Relaxed structures: ZnZrI6

Shear strain was applied to ZnZrI6 between [11-20] and [1-100]. The strain is the decrease of the right angle between them, in hundredths of a radian. Only the atoms relaxed in the strained cells.

ZnZrI6 (R3), +1.5% shear strain between [11-20] and [1-100], relaxed in PBE+D3(BJ) (VASP):
8
Lattice="0.0306 4.0829 6.6802 -3.5512 -2.068 6.6802 3.5206 -2.0149 6.6802" pbc="T T T"
Zr 0.019 0 6.694
I -1.121 -2.065 8.326
I 2.344 0.069 8.336
I -1.224 1.968 8.346
I 1.202 -1.95 11.71
I -2.331 -0.07 11.715
I 1.12 2.046 11.692
Zn -0.009 0.002 13.345

ZnZrI6 (R3), +3% shear strain between [11-20] and [1-100], relaxed in PBE+D3(BJ) (VASP):
8
Lattice="0.0612 4.0829 6.6802 -3.5665 -2.0945 6.6802 3.5053 -1.9884 6.6802" pbc="T T T"
Zr 0.039 0.002 6.687
I -1.133 -2.07 8.314
I 2.35 0.067 8.336
I -1.218 1.945 8.356
I 1.188 -1.924 11.714
I -2.344 -0.075 11.722
I 1.134 2.054 11.677
Zn -0.016 0.001 13.356

ZnZrI6 (R3), +4.5% shear strain between [11-20] and [1-100], relaxed in PBE+D3(BJ) (VASP):
8
Lattice="0.0919 4.0829 6.6802 -3.5818 -2.121 6.6802 3.4899 -1.9619 6.6802" pbc="T T T"
Zr 0.059 0.004 6.682
I -1.143 -2.075 8.303
I 2.358 0.065 8.335
I -1.21 1.921 8.368
I 1.175 -1.897 11.718
I -2.359 -0.08 11.731
I 1.147 2.064 11.661
Zn -0.025 -0.003 13.364
